Relaxed structures: Mg6SiGe2

The amount of Sb in Mg6SiGe2 was varied, by putting it in place of one Ge atom in cells of 36 and 18 atoms. In each cell the atoms and the lattice relaxed.

Mg6SiGe2 (Immm), relaxed in PBEsol (VASP):
{"group": "Immm", "cell": {"a": 4.491, "b": 6.345, "c": 13.462}, "sites": [["Ge", "4i", 0, 0, 0.3333], ["Mg", "4h", 0, 0.2512, 0.5], ["Mg", "8l", 0, 0.2495, 0.1661], ["Si", "2a", 0, 0, 0]]}

Sb substituting for Ge in Mg6SiGe2 (Immm), 12.5% Sb, relaxed in PBEsol (VASP):
{"group": "Fmm2", "cell": {"a": 9.047, "b": 12.758, "c": 26.98}, "sites": [["Ge", "4a", 0, 0, 0.1659], ["Ge", "4a", 0, 0, 0.3333], ["Ge", "4a", 0, 0, 0.6662], ["Ge", "8b", 0.25, 0.25, 0.0833], ["Ge", "8b", 0.25, 0.25, 0.4173], ["Mg", "8c", 0, 0.1233, 0.4185], ["Mg", "8c", 0, 0.1245, 0.2483], ["Mg", "8c", 0, 0.1256, 0.5834], ["Mg", "8c", 0, 0.1257, 0.0828], ["Mg", "8c", 0, 0.1309, 0.9217], ["Mg", "8c", 0, 0.1323, 0.7453], ["Mg", "16e", 0.2366, 0.1307, 0.333], ["Mg", "16e", 0.2486, 0.1234, 0.5011], ["Mg", "16e", 0.2486, 0.1247, 0.1659], ["Sb", "4a", 0, 0, 0.8333], ["Si", "4a", 0, 0, 0.0006], ["Si", "4a", 0, 0, 0.5008], ["Si", "8b", 0.25, 0.25, 0.2494]]}

Sb substituting for Ge in Mg6SiGe2 (Immm), 25% Sb, relaxed in PBEsol (VASP):
18
Lattice="-2.2352 -3.191 -6.7885 2.2352 3.191 -6.7885 4.5969 -6.4715 0" pbc="T T T"
Mg 4.445 -4.938 -11.323
Ge 2.298 -3.236 -11.315
Mg 0.152 -1.533 -11.323
Mg 2.311 -4.819 -9.03
Mg 2.286 -1.653 -9.03
Ge 0 0 -9.048
Mg 4.554 -4.768 -6.887
Mg 0.043 -1.703 -6.887
Mg 0.049 -4.828 -6.802
Si 2.298 -3.236 -6.789
Mg 4.547 -1.644 -6.802
Mg 2.218 -4.775 -4.537
Mg 2.379 -1.697 -4.537
Sb 0 0 -4.525
Ge 2.298 -3.236 -2.264
Mg 4.556 -4.786 -2.152
Mg 0.041 -1.685 -2.152
Si 0 0 -0.001
